Computed properties of W4CrMoN6 (P1)

This crystal was derived from W2MoN3 (Cm; itself made from WN by substitution) by replacing 50% of the Mo by Cr in an ordered pattern.

How was it computed?
The geometry is from PBE (420 eV cutoff). Single-point runs followed with the hybrid HSE06. Values from the machine-learned potential PET-OMat-S follow a separate relaxation.

Computing times, on virtual CPUs of a shared Intel Xeon (Granite Rapids) server
Method | k-points | Work | Runs | Total CPU time
PBE | 8×7×6 | 3 cells of 12 atoms, relaxed | 24 | 2.2 h
r2SCAN | 8×7×6 | 3 cells of 12 atoms, fixed geometry | 11 | 44 min
HSE06 | 5×4×3 | 3 cells of 12 atoms, fixed geometry | 3 | 65 min
PET-OMat-S | n/a | 3 cells of 12 atoms, relaxed, some with phonons and elastic constants | 179 | 0.6 min
This crystal was computed as one of a series. A total includes any relaxation, mostly from another method's geometry, and further runs for band edges, spin states, other properties or references, whose cells and meshes can differ.

Bulk W4CrMoN6 was computed with parallel spins. At its relaxed geometry under PBE, the lower of two antiparallel starts ends within 15 meV per magnetic atom, so the true order is left open.

Where are the atoms?
The crystal is triclinic (P1). Its primitive cell in extended XYZ format, in Å:
12
Lattice="-3.7603 1.4347 0.0263 -0.0007 5.7358 -0.0061 1.0544 2.874 -5.6271" pbc="T T T"
N 0.551 4.295 -4.958
N 0.562 7.158 -4.93
N -1.09 5.732 -3.133
N -1.086 2.868 -3.144
N -2.728 4.298 -1.257
N -2.734 7.152 -1.229
Cr -1.074 5.86 -1.004
Mo -1.082 2.851 -0.928
W -1.647 4.298 -4.703
W -1.619 7.173 -4.689
W -3.213 5.743 -2.764
W -3.235 8.578 -2.766

What does the calculation predict?
Property | Method and value
Formation energy (eV/atom) | PBE gives −0.222, PET-OMat-S gives −0.332
Spin moment per atom (μB) | PBE gives 0.17, HSE06 gives 0.28
Volume per atom (Å³) | PBE gives 10.09, PET-OMat-S gives 10.04
Bulk modulus (GPa) | PET-OMat-S gives 347

It has no band gap in PBE, and the states at the Fermi level are mainly W d and Cr d.

What is known of its stability?
At 0 K, PET-OMat-S finds no imaginary vibration in a supercell of 24 atoms. Its PBE energy of mixing from W2MoN3 and W2CrN3 in the Cm structure is −4 meV/atom.